Cr4Ru (I4/m)

The starting structure is a calculated one from the Alexandria database (agm003193499).

The geometry is from r2SCAN (VASP, 450 eV cutoff) under symmetry constraints. Values from PBEsol (VASP) and the machine-learned potential MACE-MPA-0 follow a separate relaxation.

Computing times, on virtual CPUs of a shared Intel Xeon server
Method | k-points | One run
r2SCAN (VASP) | 14×14×14 | not given
r2SCAN (GPAW) | 14×14×14 | 14 min on 8 CPUs
PBEsol (VASP) | 14×14×14 | not given
OFR2 (VASP) | 14×14×14 | not given
MACE-MPA-0 | n/a | under 1 s on 1 CPU
PBEsol+DMFT (w2dynamics) | 14×14×14 | not given
One run is the wall time to compute the 5-atom cell from scratch, at fixed geometry with those k-points, plus any analysis of its bands, orbitals and charges, which differs between methods. DMFT's k-points and times are for primitive cells, which can have fewer atoms, and one run covers its bands and all the iterations of its loop.

The properties listed below are for a state with no moment on Cr. The density of states is a broadened average over interpolated bands, and can be 20% or more from the value at the Fermi level itself. A review of the runs doubts the formation energy from r2SCAN (VASP), as a missing or small moment may come from starting with too little spin, or none.

data_Cr4Ru
_symmetry_space_group_name_H-M 'I4/m'
_symmetry_Int_Tables_number 87
_cell_length_a 6.428
_cell_length_b 6.428
_cell_length_c 2.848
_cell_angle_alpha 90
_cell_angle_beta 90
_cell_angle_gamma 90
loop_
_atom_site_label
_atom_site_fract_x
_atom_site_fract_y
_atom_site_fract_z
Cr1 0.1886 0.3922 0
Ru1 0 0 0

Property | Method and value
Formation energy (eV/atom) | r2SCAN gives 0.284, PBEsol gives 0.070, MACE-MPA-0 gives 0.089
Volume per atom (Å³) | r2SCAN gives 11.76, PBEsol gives 11.63, MACE-MPA-0 gives 12.17
Bulk modulus (GPa) | MACE-MPA-0 gives 208
Density of states at E_F (states/eV per atom) | r2SCAN gives 1.09, PBEsol gives 1.15

It has no band gap in r2SCAN, and the states at the Fermi level are mainly Cr d. Dynamical mean-field theory (PBEsol+DMFT in w2dynamics; U = 4.5 eV and J = 0.7 eV on Cr d; U = 4.7 eV and J = 0.62 eV on Ru d) describes the paramagnet at 600 K. Such results depend on U and J. The paramagnet is a Fermi liquid. It has a mass enhancement of 1.3 and no large unscreened d moment.

A sample of this composition has been made, with a cell that fits Im-3m (Ramazanoglu et al., 2018).

At 0 K, MACE-MPA-0 finds no imaginary vibration in a supercell of 40 atoms. In r2SCAN it is unstable against its elements.